Relaxed structures: CaAgPO4

In CaAgPO4, one Ag atom in 4 was replaced by Mg, Cd or Hg. All runs used one cell of 28 atoms, in which the atoms and the lattice relaxed.

Mg substituting for Ag in CaAgPO4 (Cmcm), 1 in 4, relaxed in PBEsol (VASP):
28
Lattice="-5.5088 0 0 2.7544 -4.6909 7.2888 2.7544 4.3901 7.0921" pbc="T T T"
Ca -0.002 -0.032 0.052
O -4.017 0.515 1.793
O -1.496 0.515 1.793
P -2.756 1.34 2.17
Ca -0.002 0.218 3.679
O -2.756 1.589 3.707
O -2.756 -2.533 4.216
Ag -0.002 -3.013 4.992
P -0.002 2.986 5.061
P -2.756 -1.624 5.452
O -1.557 -0.59 5.473
O 1.553 -0.59 5.473
Mg -2.756 1.157 5.577
O -0.002 1.64 5.842
O -2.756 -2.506 6.712
Ca -0.002 -0.245 7.252
O 2.752 1.97 7.342
Ag 2.752 -1.652 8.712
O -0.002 -1.952 8.807
P 2.752 1.389 8.794
O -1.476 0.511 8.958
O 1.471 0.511 8.958
Ag -0.002 2.737 9.177
O 2.752 2.547 9.799
Ca -0.002 -0.453 10.74
O 2.752 -2.102 10.857
O 1.457 -0.9 12.662
O 4.048 -0.9 12.662

Cd substituting for Ag in CaAgPO4 (Cmcm), 1 in 4, relaxed in PBEsol (VASP):
{"group": "Imm2", "cell": {"a": 5.607, "b": 14.015, "c": 9.161}, "sites": [["Ag", "2b", 0, 0.5, 0.6809], ["Ag", "4d", 0, 0.2518, 0.3161], ["Ca", "4d", 0, 0.1256, 0.0049], ["Ca", "4d", 0, 0.3737, 0.9959], ["Cd", "2a", 0, 0, 0.6841], ["O", "4c", 0.2237, 0, 0.4505], ["O", "4c", 0.2266, 0.5, 0.4422], ["O", "4d", 0, 0.0901, 0.2497], ["O", "4d", 0, 0.1657, 0.7603], ["O", "4d", 0, 0.3444, 0.7487], ["O", "4d", 0, 0.4106, 0.2419], ["O", "8e", 0.2249, 0.2497, 0.5538], ["P", "2a", 0, 0, 0.3459], ["P", "2b", 0, 0.5, 0.3408], ["P", "4d", 0, 0.2525, 0.6561]]}

Hg substituting for Ag in CaAgPO4 (Cmcm), 1 in 4, spin-polarized, relaxed in PBEsol (VASP):
{"group": "Imm2", "cell": {"a": 5.61, "b": 14.06, "c": 9.184}, "sites": [["Ag", "2b", 0, 0.5, 0.6819], ["Ag", "4d", 0, 0.2511, 0.3156], ["Ca", "4d", 0, 0.1247, 0.0033], ["Ca", "4d", 0, 0.374, 0.9963], ["Hg", "2a", 0, 0, 0.6867], ["O", "4c", 0.224, 0.5, 0.4459], ["O", "4c", 0.2274, 0, 0.4428], ["O", "4d", 0, 0.0901, 0.2466], ["O", "4d", 0, 0.1736, 0.7676], ["O", "4d", 0, 0.3487, 0.7451], ["O", "4d", 0, 0.4106, 0.2444], ["O", "8e", 0.2246, 0.2501, 0.5546], ["P", "2a", 0, 0, 0.3422], ["P", "2b", 0, 0.5, 0.3428], ["P", "4d", 0, 0.2555, 0.6563]]}
